CaMg5Se6 (P31m)

CaMg5Se6 was derived from MgSe (P63mc) by replacing 16.7% of the Mg by Ca in an ordered pattern.

We optimised the atoms and lattice with plane-wave HSE06 in VASP, keeping the symmetry. For comparison we relaxed it with r2SCAN (VASP), the machine-learned potential PET-MAD-S 1.6 and MS1 (VASP).

Computing times, on virtual CPUs of a shared Intel Xeon server
Method | k-points | One run
HSE06 (VASP) | 3×3×3 | 4.6 min on 6 CPUs
r2SCAN (VASP) | 4×4×4 | 3.1 min on 1 CPU
MS1 (VASP) | 4×4×4 | 3.8 min on 1 CPU
DD-r2SCANH (VASP) | 2×3×3 | 2.9 min on 4 CPUs
PET-MAD-S 1.6 | n/a | under 1 s on 1 CPU
One run is the wall time to compute the 12-atom cell from scratch, at fixed geometry with those k-points, plus any analysis of its bands, orbitals and charges, which differs between methods. One run of DD-r2SCANH (VASP) leaves out the run for its permittivity. Semilocal runs correct the energies, forces and stresses of HSE06 (VASP) for a coarse k-mesh, and a single run's time leaves them out.

MS1 is a meta-GGA “made simple”, with one fitted parameter. MS1 typically makes a semiconductor's gap 0.6 eV too narrow. The HSE06 k-mesh is coarse, which can put its gap about 0.05 eV off.

The crystal is trigonal (P31m). Its primitive cell in POSCAR format:
CaMg5Se6
1.0
0 0 6.8259
0 7.4839 0
-6.4812 -3.7419 0
Ca Mg Se
1 5 6
Direct
0.9867 0.3333 0
0.9997 0.6667 0.6667
0.9997 0 0.3333
0.4986 0.9928 0.6594
0.4986 0.3333 0.3406
0.4986 0.6739 0
0.4109 0.3333 0
0.3773 0.6667 0.6667
0.3773 0 0.3333
0.8743 0.9713 0.638
0.8743 0.3333 0.362
0.8743 0.6954 0

Ca has 4 Se at 2.82 to 2.90 Å; Mg has 4 Se at 2.54 to 2.62 Å.

Property | HSE06 | r2SCAN | PET-MAD-S 1.6 | MS1
Band gap (eV) | 3.57 | 3.26 | n/a | 3.43
Formation energy (eV/atom) | −1.503 | −1.559 | −1.563 | −1.449
Volume per atom (Å³) | 27.59 | 27.51 | 27.65 | 27.98
Bulk modulus (GPa) | n/a | n/a | 45 | n/a
Harmonic-mean electron mass (m_e) | n/a | 0.231 | n/a | 0.241
Harmonic-mean hole mass (m_e) | n/a | 0.69 | n/a | 0.75

In HSE06 the gap is direct in this ordered cell; the valence edge is mainly Se p; the conduction edge is mainly Se s and Mg s.

At 0 K, PET-MAD-S 1.6 finds a vibration that is very soft or unstable.